Tetragonal Sr2LaRuO6 from first principles

This crystal was derived from Sr2ScRuO6 (Fm-3m) by rearranging the Sc and Ru atoms into a pattern of space group P4/mmm, then replacing Sc by La.

Method
The geometry is from r2SCAN (VASP, 520 eV cutoff) under symmetry constraints. Values from PBEsol (VASP) follow a separate relaxation.

Computing times, on virtual CPUs of a shared Intel Xeon server
Method | k-points | One run
r2SCAN (VASP) | 8×8×4 | not given
r2SCAN (GPAW) | 8×8×4 | 32 min on 8 CPUs
PBEsol (VASP) | 8×8×4 | not given
MVS (VASP) | 8×8×4 | not given
One run is the wall time to compute the 10-atom cell from scratch, at fixed geometry with those k-points, plus any analysis of its bands, orbitals and charges, which differs between methods.

A machine-learned potential finds that this structure, once disturbed, distorts and gains at least 200 meV per atom. Under r2SCAN, the cell relaxed in another spin state than its last run found. The relaxed state has a net moment of 2.2 μB per cell, against 2.9, and lies 0.050 eV per cell lower. The last r2SCAN run on this cell left a force of 0.17 eV/Å, so it isn't at rest in the electronic state that this run found. r2SCAN tends to overstate a metal's moments. r2SCAN often misses the gap of magnetic compounds like this one. The density of states is a broadened average over interpolated bands, and can be 20% or more from the value at the Fermi level itself. Bulk Sr2LaRuO6 was computed with parallel spins. At its relaxed geometry under PBEsol, one antiparallel start ends about 50 meV per magnetic atom higher, and no other order was tried.

Properties
Property | r2SCAN | PBEsol
Formation energy (eV/atom) | −2.335 | −2.147
Spin moment per atom (μB) | 0.29 | 0.27
Volume per atom (Å³) | 15.66 | 15.32
Density of states at E_F (states/eV per atom) | 0.22 | 0.32

It has no band gap in r2SCAN, and the states at the Fermi level are mainly O p and Ru d. With 10×10×5 k-points in place of 8×8×4, r2SCAN gives a density of states at E_F of 0.27 states/eV per atom. The hybrid HSE06 in the program VASP has no result, as it failed a test of convergence. PBEsol+DMFT in the program w2dynamics has no result, as its Monte Carlo chains stayed in different states.

Stability
At 0 K, the machine-learned potential SevenNet-0 finds it unstable, with imaginary vibration at the zone centre (down to 227i cm⁻¹).

Structure
The crystal is tetragonal (P4/mmm). Its primitive cell in POSCAR format:
Sr2LaRuO6
1.0
-4.2674 0 0
0 0 -4.2674
0 -8.5976 0
O La Ru Sr
6 1 1 2
Direct
0.485 0 0.5
0.485 0 0
0.985 0 0.7194
0.985 0 0.2806
0.985 0.5 0.5
0.985 0.5 0
0.985 0 0
0.985 0 0.5
0.485 0.5 0.714
0.485 0.5 0.286